Relaxed structures: WO2

Films of WO2 with (110) faces were cut to different thicknesses. Each has the bulk's composition, and bare surfaces. The in-plane lattice was held at the bulk's, and all atoms relaxed.

The (110) surface of WO2 (P42/mnm), 3.5 Å film, relaxed in PBEsol:
6
Lattice="2.6722 0 0 0 7.0053 0 0 0 16.0812" pbc="T T F"
O 1.336 0 6.673
W 0 0 8.041
O 0 2.004 8.041
W 1.336 3.503 8.041
O 0 5.001 8.041
O 1.336 0 9.408

The (110) surface of WO2 (P42/mnm), 7.0 Å film, relaxed in PBEsol:
12
Lattice="2.6722 0 0 0 7.0053 0 0 0 19.5851" pbc="T T F"
O 1.336 0 6.322
W 0 0 7.718
O 0 2.03 7.968
O 0 4.975 7.968
W 1.336 3.503 8.383
O 1.336 0 9.351
O 1.336 3.503 10.234
W 1.336 0 11.202
O 0 1.472 11.617
O 0 5.533 11.617
W 0 3.503 11.867
O 1.336 3.503 13.263

The (110) surface of WO2 (P42/mnm), 10.5 Å film, relaxed in PBEsol:
18
Lattice="2.6722 0 0 0 7.0053 0 0 0 23.089" pbc="T T F"
O 1.336 0 6.574
W 0 0 7.973
O 0 1.977 7.989
O 0 5.028 7.989
W 1.336 3.503 8.157
O 1.336 0 9.554
O 1.336 3.503 10.016
W 1.336 0 11.544
O 0 1.539 11.544
W 0 3.503 11.544
O 0 5.467 11.544
O 1.336 3.503 13.073
O 1.336 0 13.534
W 1.336 3.503 14.932
W 0 0 15.116
O 0 1.977 15.1
O 0 5.028 15.1
O 1.336 0 16.515

The (110) surface of WO2 (P42/mnm), 14.0 Å film, relaxed in PBEsol:
24
Lattice="2.6722 0 0 0 7.0053 0 0 0 26.5929" pbc="T T F"
O 1.336 0 6.425
W 0 0 7.824
O 0 2.016 7.942
O 0 4.989 7.942
W 1.336 3.503 8.283
O 1.336 0 9.422
O 1.336 3.503 10.127
W 1.336 0 11.372
O 0 1.541 11.504
O 0 5.465 11.504
W 0 3.503 11.709
O 1.336 3.503 13.213
O 1.336 0 13.38
W 0 0 14.884
O 0 1.962 15.089
O 0 5.043 15.089
W 1.336 3.503 15.221
O 1.336 0 16.466
O 1.336 3.503 17.171
W 1.336 0 18.31
O 0 1.486 18.651
O 0 5.519 18.651
W 0 3.503 18.769
O 1.336 3.503 20.168
